Relaxed structures: TaNbO5

In TaNbO5, one Nb atom in 4 was replaced by Ti, Mo or Sn. All runs used one cell of 28 atoms, in which the atoms and the lattice relaxed.

TaNbO5 (P1), relaxed in PBE (VASP):
28
Lattice="6.4768 1.9296 3.9724 -6.5722 -1.93 3.9358 -0.0481 -7.718 3.9545" pbc="T T T"
O 1.898 0 2.031
Nb -1.933 -3.859 3.736
O -2.467 -1.93 3.943
O -0.053 -7.718 3.96
O -4.168 -3.859 3.961
O -0.053 -3.859 3.959
O 2.356 -1.929 3.979
O 4.057 0 3.961
Ta 1.873 -3.859 4.134
Ta -4.651 -1.93 4.115
Ta 1.873 0 4.134
O -2.01 -7.719 5.897
O -2.009 -3.86 5.897
O 4.515 -1.93 5.915
O -4.674 -5.789 5.968
O 1.85 -3.859 5.986
O 1.85 0 5.986
Nb -1.98 -7.718 7.69
Nb 4.544 -5.789 7.708
Nb -1.98 -3.859 7.69
O -4.216 -7.718 7.915
O -0.101 -7.718 7.914
O -2.515 -5.789 7.897
O 2.309 -5.789 7.933
O -0.101 -3.859 7.914
O 4.009 -3.859 7.916
Ta 1.825 -3.859 8.088
O -2.057 -7.719 9.851

Ti substituting for Nb in TaNbO5 (P1), 1 in 4, spin-polarized, relaxed in PBE (VASP):
28
Lattice="6.4745 1.9326 3.9559 -6.5551 -1.9327 3.8952 -0.0422 -7.7243 3.9257" pbc="T T T"
O 1.912 -0.006 2.02
Ti -1.947 -3.857 3.711
O -4.151 -3.862 3.922
O -0.068 -3.854 3.929
O -6.544 -1.938 3.905
O -2.464 -1.916 3.908
O -0.04 -0.004 3.929
Ta 1.81 -3.863 4.039
Ta -4.601 -1.937 4.038
O 2.352 -1.936 3.96
O 4.055 0.002 3.95
Ta 1.888 0.001 4.069
O -2.015 -7.719 5.855
O -4.641 -5.786 5.91
O -1.98 -3.868 5.869
O 1.845 -3.859 5.943
O 4.527 -1.929 5.921
O 1.859 0.001 5.945
Nb -1.962 -7.739 7.67
Nb 4.573 -5.772 7.702
Nb -1.957 -3.878 7.665
O -2.494 -5.801 7.847
O -4.225 -7.716 7.852
O 2.303 -5.796 7.881
O -0.066 -3.861 7.873
O 4.017 -3.873 7.857
Ta 1.872 -3.853 7.967
O -2.049 -7.731 9.783

Mo substituting for Nb in TaNbO5 (P1), 1 in 4, spin-polarized, relaxed in PBE (VASP):
28
Lattice="6.4421 1.9382 3.9684 -6.5405 -1.9384 3.9375 -0.0535 -7.7385 3.9531" pbc="T T T"
O 1.907 -0.004 2.039
Mo -2.021 -3.872 3.715
O -4.098 -3.875 3.967
O -0.088 -3.863 3.956
O -2.44 -1.909 3.961
O 2.347 -1.933 3.973
O 4.05 -0.018 3.956
Ta 1.783 -3.86 4.126
Ta -4.599 -1.909 4.128
Ta 1.874 -0.006 4.144
O -2.002 -3.875 5.834
O -2 -7.751 5.899
O -4.657 -5.793 5.961
O 1.828 -3.848 5.991
O 4.472 -1.935 5.958
O 1.869 -0.016 5.995
Nb -1.993 -3.886 7.618
Nb -1.972 -7.723 7.695
Nb 4.535 -5.806 7.711
O -4.216 -7.729 7.918
O -0.096 -7.709 7.923
O -2.495 -5.788 7.891
O 2.287 -5.808 7.938
O -0.126 -3.875 7.917
O 3.996 -3.895 7.926
O -0.079 -0.031 7.908
Ta 1.815 -3.892 8.076
O -2.057 -7.733 9.853

Sn substituting for Nb in TaNbO5 (P1), 1 in 4, spin-polarized, relaxed in PBE (VASP):
28
Lattice="6.5635 1.9415 3.9503 -6.6381 -1.942 3.8777 -0.0383 -7.7639 3.9146" pbc="T T T"
O 1.898 -0.002 1.989
O -4.215 -3.876 3.907
Sn -1.984 -3.878 3.9
O 0.036 -3.855 3.925
O -2.549 -1.867 3.906
O 2.4 -1.935 3.937
O -0.045 -0.02 3.914
O 4.076 0.01 3.939
Ta 1.877 -3.873 3.969
Ta -4.7 -1.917 3.96
Ta 1.897 -0.01 3.995
O -2.03 -7.776 5.841
O 4.62 -1.935 5.836
O -4.646 -5.82 5.858
O -1.984 -3.876 5.919
O 1.959 -3.873 5.907
O 1.866 -0.008 5.902
Nb -1.967 -7.755 7.665
Nb 4.637 -5.834 7.701
O -4.28 -7.759 7.806
O -2.503 -5.833 7.814
O 2.303 -5.838 7.842
Nb -1.968 -3.887 7.814
O -0.046 -3.869 7.833
O -0.083 -0.013 7.822
O 4.051 -3.961 7.857
Ta 1.871 -3.9 7.883
O -2.071 -7.778 9.755
